HfZrCSb (P-6m2)

The starting structure is a calculated one from the Open Quantum Materials Database.

We optimised the atoms and lattice with plane-wave r2SCAN in our DFT code, keeping the symmetry. For comparison we relaxed it with PBEsol (our DFT code) and the machine-learned potential PET-OMat-S.

Computing times, on virtual CPUs of a shared AMD EPYC server
Method | k-points | One run
r2SCAN (our DFT code) | 14×14×3 | 74 s on 1 CPU
PBEsol (our DFT code) | 14×14×3 | 44 s on 1 CPU
r2SCAN-L (VASP) | 14×14×3 | not given
r2SCAN+D3(BJ)-ATM+SOC (our DFT code) | 14×14×3 | 80 s on 2 CPUs
HSE06 (our DFT code) | 11×11×3 | 34 s on 8 CPUs
HSE03+SOC (our DFT code) | 11×11×3 | 2.4 min on 16 CPUs
PET-OMat-S | n/a | under 1 s on 1 CPU
One run is the wall time to compute the 8-atom cell from scratch, at fixed geometry with those k-points, plus any analysis of its bands, orbitals and charges, which differs between methods.

The formation energy's elemental references include diamond-cubic C. The resistivity is only the part that phonons cause in a perfect, ordered crystal, by the Boltzmann equation with harmonic phonons and no thermal expansion. In tests, half of 74 compounds measured 1.1 to 2 times r2SCAN's value, or 1.2 to 2.1 times PBEsol's, in part from their defects. A quarter measured more, carbides often several times as much, and a few about a third less than was computed. Spin-orbit coupling is left out, and can matter with Hf: in tests with Ta, W, Re, Ir and Pt, leaving it out put the resistivity 4 to 36% low. The mean over directions is the inverse of the mean conductivity, and is near a polycrystal's value.

Method | Formation energy (eV/atom) | Volume per atom (Å³) | Resistivity from phonons at 300 K (mean over directions), in μΩ cm | Bulk modulus (GPa)
r2SCAN | −0.901 | 17.69 | 26.6 | n/a
PBEsol | −0.863 | 17.21 | 21.6 | 150
PET-OMat-S | −0.807 | 17.78 | n/a | 137

It has no band gap in r2SCAN, and the states at the Fermi level are mainly Zr d, Sb p and Hf d. It has none in HSE06 or HSE03+SOC either.

At 0 K, r2SCAN finds no imaginary vibration in a supercell of 256 atoms.

The crystal is hexagonal (P-6m2). Its primitive cell in POSCAR format:
HfZrCSb
1.0
3.441 0 0
-1.7205 2.98 0
0 0 13.8042
C Zr Sb Hf
2 2 2 2
Direct
0.6667 0.3333 0.2554
0.6667 0.3333 0.7446
0.3333 0.6667 0.1643
0.3333 0.6667 0.8357
0 0 0
0.3333 0.6667 0.5
0 0 0.339
0 0 0.661